Crystal record: Ni5AgCu4Al2 (Cm)

This crystal was modelled from Ni5AgCu4Sn2 (Cm; itself made from Ni3Sn by substitution) by replacing Sn by Al.

We optimised the atoms and lattice with plane-wave r2SCAN in our DFT code, keeping the symmetry. For comparison we relaxed it with the hybrid HSE06 (our DFT code), PBEsol (our DFT code) and the machine-learned potential MACE-MPA-0.

Computing times, on virtual CPUs of a shared AMD EPYC server
Method | k-points | One run
r2SCAN (our DFT code) | 7×7×6 | 3.6 min on 1 CPU
r2SCAN (VASP) | 7×7×6 | not given
PBEsol (our DFT code) | 7×7×6 | 2.6 min on 1 CPU
r2SCAN (our DFT code, second run) | 7×7×6 | 2 min on 1 CPU
HSE06 (our DFT code) | 7×7×6 | 2.8 min on 8 CPUs
MACE-MPA-0 | n/a | under 1 s on 1 CPU
One run is the wall time to compute the 12-atom cell from scratch, at fixed geometry with those k-points, plus any analysis of its bands, orbitals and charges, which differs between methods.

The cell's proportions changed by 44% as it relaxed. The properties listed below are for a state with no moment on Ni. HSE06 tends to make a metal's bands too wide and its moments too large, so a GGA is often nearer to measurement. The density of states is a broadened average over interpolated bands, and can be 20% or more from the value at the Fermi level itself.

Method | Formation energy (eV/atom) | Volume per atom (Å³) | Bulk modulus (GPa) | Density of states within 0.4 eV of E_F (states/eV per atom)
r2SCAN | −0.166 | 11.71 | n/a | 0.49
HSE06 | −0.161 | 11.90 | n/a | 0.25
PBEsol | −0.199 | 11.61 | n/a | 0.53
MACE-MPA-0 | −0.182 | 12.16 | 151 | n/a

It has no band gap in r2SCAN. It has none in HSE06 either.

At 0 K, MACE-MPA-0 finds no imaginary vibration at the zone centre.

The crystal is monoclinic (Cm). Its primitive cell in extended XYZ format, in Å:
12
Lattice="6.4625 -1.8619 -0.7333 6.4625 1.8619 -0.7333 -2.9107 0 6.1698" pbc="T T T"
Ni 4.298 0 3.765
Ni 5.705 0 0.927
Ni 0.968 0 2.42
Ni -0.474 0 5.351
Ni 10.477 0 -0.674
Cu 11.473 0 1.601
Cu 8.124 0 0.037
Cu 1.888 0 4.697
Cu 9.074 0 2.331
Ag 0.011 0 0.02
Al 6.676 0 3.175
Al 3.321 0 1.485